Crystal record: HfPdIn (P-62m)

The starting structure is a calculated one from the Alexandria database (agm002234521).

Method
Structure relaxed by r2SCAN in our DFT code. Also run on that structure: the hybrid HSE06 (our DFT code). Relaxed separately: PBEsol (our DFT code) and the machine-learned potential PET-OMAD-S.

Computing times, on virtual CPUs of a shared AMD EPYC server
Method | k-points | One run
r2SCAN (our DFT code) | 5×5×9 | 86 s on 1 CPU
r2SCAN (VASP) | 5×5×9 | not given
PBEsol (our DFT code) | 5×5×9 | 54 s on 1 CPU
r2SCAN-L (VASP) | 5×5×9 | not given
r2SCAN+SOC (our DFT code) | 5×5×9 | 2.1 min on 2 CPUs
HSE06 (our DFT code) | 5×5×9 | 77 s on 8 CPUs
HISS (our DFT code) | 5×5×9 | 77 s on 8 CPUs
PET-OMAD-S | n/a | under 1 s on 1 CPU
One run is the wall time to compute the 9-atom cell from scratch, at fixed geometry with those k-points, plus any analysis of its bands, orbitals and charges, which differs between methods.

HSE06 tends to make a metal's bands too wide and its moments too large, so a GGA is often nearer to measurement. The density of states is a broadened average over interpolated bands, and can be 20% or more from the value at the Fermi level itself.

Structure
The crystal is hexagonal (P-62m). Its primitive cell in POSCAR format:
HfPdIn
1.0
7.5027 0 0
-3.7514 6.4976 0
0 0 3.5169
Pd In Hf
3 3 3
Direct
0 0 0
0.3333 0.6667 0.5
0.6667 0.3333 0.5
0.7296 0 0.5
0.2704 0.2704 0.5
0 0.7296 0.5
0.3969 0 0
0.6031 0.6031 0
0 0.3969 0

Properties
Property | r2SCAN | HSE06 | PBEsol | PET-OMAD-S
Formation energy (eV/atom) | −0.601 | n/a | −0.582 | −0.581
Volume per atom (Å³) | 19.05 | n/a | 18.56 | 18.61
Bulk modulus (GPa) | n/a | n/a | 142 | 132
Density of states at E_F (states/eV per atom) | 0.43 | 0.31 | 0.52 | n/a
Highest phonon at Γ (cm⁻¹) | n/a | n/a | 206 | 205

It has no band gap in r2SCAN. It has none in HSE06 or HISS either.

Stability
At 0 K, PBEsol finds no imaginary vibration at the zone centre, though PET-OMAD-S finds it unstable, with imaginary vibration in a supercell of 36 atoms (down to 55i cm⁻¹).